Relaxed structures: BaPbO3

In BaPbO3, every Pb atom was replaced by Zr, Mo or Sn. Each began in the structure of BaPbO3, and the atoms and the lattice relaxed within its symmetry.

BaSnO3 (Pm-3m), held on the lattice of BaPbO3, relaxed in PBEsol (VASP):
{"group": "Pm-3m", "cell": {"a": 4.285}, "sites": [["Ba", "1b", 0.5, 0.5, 0.5], ["O", "3d", 0, 0, 0.5], ["Sn", "1a", 0, 0, 0]]}
